Relaxed structures: Cu2FeGeS4

Shear strain was applied to Cu2FeGeS4 between [010] and [001]. The strain is the decrease of the right angle between them, in hundredths of a radian. Only the atoms relaxed in the strained cells.

Cu2FeGeS4 (Fmm2), spin-polarized, relaxed in PBE (VASP):
{"group": "Fmm2", "cell": {"a": 7.526, "b": 7.527, "c": 10.593}, "sites": [["Cu", "8b", 0.25, 0.25, 0.2498], ["Fe", "4a", 0, 0, 0.0005], ["Ge", "4a", 0, 0, 0.4997], ["S", "8c", 0, 0.2495, 0.1255], ["S", "8d", 0.2485, 0, 0.8746]]}

Cu2FeGeS4 (Fmm2), +1.5% shear strain between [010] and [001], spin-polarized, relaxed in PBE (VASP):
{"group": "Cm", "cell": {"a": 7.526, "b": 7.529, "c": 6.451, "beta": 124.82}, "sites": [["Cu", "4b", 0.4983, 0.2503, 0.4996], ["Fe", "2a", 0.4997, 0.5, 0.001], ["Ge", "2a", 0.4996, 0, 0.9995], ["S", "2a", 0.1247, 0, 0.7496], ["S", "2a", 0.1272, 0.5, 0.7488], ["S", "4b", 0.1261, 0.2495, 0.251]]}

Cu2FeGeS4 (Fmm2), +3% shear strain between [010] and [001], spin-polarized, relaxed in PBE (VASP):
{"group": "Cm", "cell": {"a": 7.527, "b": 7.529, "c": 6.405, "beta": 124.25}, "sites": [["Cu", "4b", 0.4968, 0.2506, 0.4996], ["Fe", "2a", 0.4989, 0.5, 0.0009], ["Ge", "2a", 0.4995, 0, 0.9997], ["S", "2a", 0.1262, 0, 0.75], ["S", "2a", 0.1282, 0.5, 0.7483], ["S", "4b", 0.1268, 0.2494, 0.2509]]}

Cu2FeGeS4 (Fmm2), +4.5% shear strain between [010] and [001], spin-polarized, relaxed in PBE (VASP):
{"group": "Cm", "cell": {"a": 7.528, "b": 7.529, "c": 6.359, "beta": 123.67}, "sites": [["Cu", "4b", 0.4952, 0.251, 0.4996], ["Fe", "2a", 0.4981, 0.5, 0.0007], ["Ge", "2a", 0.4996, 0, 0], ["S", "2a", 0.1278, 0, 0.7503], ["S", "2a", 0.1292, 0.5, 0.7478], ["S", "4b", 0.1274, 0.2493, 0.251]]}
